Relaxed structures: Y2ScAlN4

The Y and Al atoms of Y2ScAlN4 were arranged in different patterns on the sites that they share. All patterns used one cell of 16 atoms with 6 of these sites, and the atoms and the lattice relaxed.

Y2ScAlN4 (R3m), R3m order with 20% unlike pairs, relaxed in PBEsol (VASP):
{"group": "R3m", "cell": {"a": 3.25, "c": 31.521}, "sites": [["Al", "3a", 0, 0, 0.7477], ["N", "3a", 0, 0, 0.1158], ["N", "3a", 0, 0, 0.3787], ["N", "3a", 0, 0, 0.6314], ["N", "3a", 0, 0, 0.8734], ["Sc", "3a", 0, 0, 0.0057], ["Y", "3a", 0, 0, 0.2528], ["Y", "3a", 0, 0, 0.4945]]}

Y2ScAlN4 (R-3m), R3m order with 40% unlike pairs, relaxed in PBEsol (VASP):
{"group": "R-3m", "cell": {"a": 3.252, "c": 31.474}, "sites": [["Al", "3b", 0, 0, 0.5], ["N", "6c", 0, 0, 0.1315], ["N", "6c", 0, 0, 0.3739], ["Sc", "3a", 0, 0, 0], ["Y", "6c", 0, 0, 0.247]]}

Y2ScAlN4 (R3m), R3m order with 30% unlike pairs, relaxed in PBEsol (VASP):
{"group": "R3m", "cell": {"a": 3.251, "c": 62.998}, "sites": [["Al", "3a", 0, 0, 0.6276], ["Al", "3a", 0, 0, 0.7486], ["N", "3a", 0, 0, 0.0644], ["N", "3a", 0, 0, 0.1856], ["N", "3a", 0, 0, 0.312], ["N", "3a", 0, 0, 0.4329], ["N", "3a", 0, 0, 0.5646], ["N", "3a", 0, 0, 0.6857], ["N", "3a", 0, 0, 0.8117], ["N", "3a", 0, 0, 0.9434], ["Sc", "3a", 0, 0, 0.4986], ["Sc", "3a", 0, 0, 0.9986], ["Y", "3a", 0, 0, 0.1221], ["Y", "3a", 0, 0, 0.2541], ["Y", "3a", 0, 0, 0.3752], ["Y", "3a", 0, 0, 0.875]]}

Y2ScAlN4 (R3m), R3m order with 10% unlike pairs, relaxed in PBEsol (VASP):
{"group": "R3m", "cell": {"a": 3.244, "c": 63.343}, "sites": [["Al", "3a", 0, 0, 0.2467], ["Al", "3a", 0, 0, 0.8772], ["N", "3a", 0, 0, 0.0618], ["N", "3a", 0, 0, 0.193], ["N", "3a", 0, 0, 0.3092], ["N", "3a", 0, 0, 0.4407], ["N", "3a", 0, 0, 0.5619], ["N", "3a", 0, 0, 0.6829], ["N", "3a", 0, 0, 0.8195], ["N", "3a", 0, 0, 0.9306], ["Sc", "3a", 0, 0, 0.5065], ["Sc", "3a", 0, 0, 0.9962], ["Y", "3a", 0, 0, 0.1302], ["Y", "3a", 0, 0, 0.3724], ["Y", "3a", 0, 0, 0.6199], ["Y", "3a", 0, 0, 0.7513]]}
